Ta6AgAu (P4/mmm)

Ta6AgAu was built from Ta3Au (P4/mmm) by making a 1 + 1 superlattice of Au and Ag (001) planes.

We optimised the atoms and lattice with plane-wave r2SCAN in VASP, keeping the symmetry. We then ran the hybrid HSE06 (VASP) on the result. For comparison we relaxed it with PBEsol (VASP) and LDA (GPAW).

Computing times, on virtual CPUs of a shared Intel Xeon server
Method | k-points | One run
r2SCAN (VASP) | 12×12×3 | not given
r2SCAN (GPAW) | 12×12×3 | 2.3 min on 8 CPUs
PBEsol (VASP) | 12×12×3 | not given
LDA (GPAW) | 12×12×3 | 1.8 min on 4 CPUs
rSCAN (GPAW) | 12×12×3 | 2.9 min on 6 CPUs
HSE06 (VASP) | 12×12×4 | not given
One run is the wall time to compute the 8-atom cell from scratch, at fixed geometry with those k-points, plus any analysis of its bands, orbitals and charges, which differs between methods. HSE06 (VASP) takes its exact exchange from every second k-point along each axis.

HSE06 tends to make a metal's bands too wide and its moments too large, so a GGA is often nearer to measurement. The density of states is a broadened average over interpolated bands, and can be 20% or more from the value at the Fermi level itself. The k-mesh alone can make changes of about 3% in the density of states, so its trend here is hardly resolved.

The crystal is tetragonal (P4/mmm). Its primitive cell in extended XYZ format, in Å:
8
Lattice="3.3651 0 0 0 3.3651 0 0 0 12.6" pbc="T T T"
Ta 0 0 12.594
Ta 0 0 6.306
Ta 1.683 1.683 1.49
Ta 1.683 1.683 7.821
Ta 1.683 1.683 4.81
Ta 1.683 1.683 11.079
Ag 0 0 3.15
Au 0 0 9.45

Formation energy (eV/atom): r2SCAN gives 0.092, PBEsol gives 0.065, LDA gives 0.049
Volume per atom (Å³): r2SCAN gives 17.83, PBEsol gives 17.45, LDA gives 17.03
Density of states within 0.4 eV of E_F (states/eV per atom): r2SCAN gives 0.84, HSE06 gives 0.71, PBEsol gives 0.86, LDA gives 0.84

It has no band gap in r2SCAN, and the states at the Fermi level are mainly Ta d. It has none in HSE06 either. The machine-learned potential SevenNet-l3i5 has no result, as it relaxes the crystal to another structure.

At 0 K, BEEF-vdW in the program VASP finds no imaginary vibration at the zone centre. In r2SCAN it is unstable against its elements.